Crystal record: TiRuNi2Ge2 (P4mm)

TiRuNi2Ge2 was derived from TiPdNi2Ge2 (P4mm; itself made from PdNiGe by substitution) by replacing Pd by Co, then replacing Co by Ru.

Method
PBEsol: plane-wave DFT, gave the structure
HSE06: hybrid DFT, relaxed for itself
PET-OMat-S: machine-learned potential, relaxed for itself

Computing times, on virtual CPUs of a shared AMD EPYC server
Method | k-points | One run
PBEsol | 10×10×6 | 40 s on 1 CPU
r2SCAN | 10×10×6 | 42 s on 1 CPU
HSE06 | 8×8×5 | 81 s on 4 CPUs
HSE12s | 8×8×5 | 80 s on 4 CPUs
PET-OMat-S | n/a | under 1 s on 1 CPU
One run is the wall time to compute the 6-atom cell from scratch, at fixed geometry with those k-points, plus any analysis of its bands, orbitals and charges, which differs between methods.

A machine-learned potential finds that this structure, once disturbed, distorts and gains at least 11 meV per atom. The properties listed below are for a state with no moment on Ni. HSE06 tends to make a metal's bands too wide and its moments too large, so a GGA is often nearer to measurement. The density of states is a broadened average over interpolated bands, and can be 20% or more from the value at the Fermi level itself.

Structure
The crystal is tetragonal (P4mm). Its primitive cell in POSCAR format:
TiRuNi2Ge2
1.0
3.5444 0 0
0 3.5444 0
0 0 6.3102
Ti Ni Ge Ru
1 2 2 1
Direct
0.5 0.5 0.6433
0.5 0 0.9974
0 0.5 0.9974
0.5 0.5 0.2432
0 0 0.7549
0 0 0.3638

Properties
Formation energy (eV/atom): PBEsol gives −0.393, HSE06 gives −0.370, PET-OMat-S gives −0.346
Volume per atom (Å³): PBEsol gives 13.21, HSE06 gives 13.29, PET-OMat-S gives 13.69
Bulk modulus (GPa): PET-OMat-S gives 174
Density of states at E_F (states/eV per atom): PBEsol gives 1.10, HSE06 gives 0.49
Shear modulus (GPa): PET-OMat-S gives 37
Highest phonon at Γ (cm⁻¹): PBEsol gives 317, HSE06 gives 327, PET-OMat-S gives 300

It has no band gap in PBEsol, and the states at the Fermi level are mainly Ru d, Ni d and Ti d. It has none in HSE06 or HSE12s either. r2SCAN in a DFT program disagrees on the shear modulus, giving 19 GPa.

Stability
At 0 K, PBEsol finds almost no stiffness against one strain, though r2SCAN in a DFT program finds no imaginary vibration at the zone centre.